Relaxed structures: Ti3Sn

One point defect at a time was put into Ti3Sn: Ti vacancy; Sn vacancy; Ti-on-Sn antisite. The perfect cell has 32 atoms. Its lattice was held, and the atoms relaxed.

A neutral Ti vacancy in Ti3Sn (Pm-3m), 32-atom cell, relaxed in PBEsol:
{"group": "P4/mmm", "cell": {"a": 8.225, "c": 8.225}, "sites": [["Sn", "4j", 0.2478, 0.2478, 0], ["Sn", "4k", 0.2505, 0.2505, 0.5], ["Ti", "1b", 0, 0, 0.5], ["Ti", "1c", 0.5, 0.5, 0], ["Ti", "1d", 0.5, 0.5, 0.5], ["Ti", "2e", 0, 0.5, 0.5], ["Ti", "2f", 0, 0.5, 0], ["Ti", "8s", 0, 0.2486, 0.2511], ["Ti", "8t", 0.2486, 0.5, 0.2492]]}

A neutral Sn vacancy in Ti3Sn (Pm-3m), 32-atom cell, relaxed in PBEsol:
{"group": "Pm-3m", "cell": {"a": 8.225}, "sites": [["Sn", "1b", 0.5, 0.5, 0.5], ["Sn", "3c", 0, 0.5, 0.5], ["Sn", "3d", 0, 0, 0.5], ["Ti", "12i", 0, 0.2497, 0.2497], ["Ti", "12j", 0.2499, 0.2499, 0.5]]}

A neutral Ti-on-Sn antisite in Ti3Sn (Pm-3m), 32-atom cell, relaxed in PBEsol:
{"group": "Pm-3m", "cell": {"a": 8.225}, "sites": [["Sn", "1b", 0.5, 0.5, 0.5], ["Sn", "3c", 0, 0.5, 0.5], ["Sn", "3d", 0, 0, 0.5], ["Ti", "1a", 0, 0, 0], ["Ti", "12i", 0, 0.2436, 0.2436], ["Ti", "12j", 0.2487, 0.2487, 0.5]]}
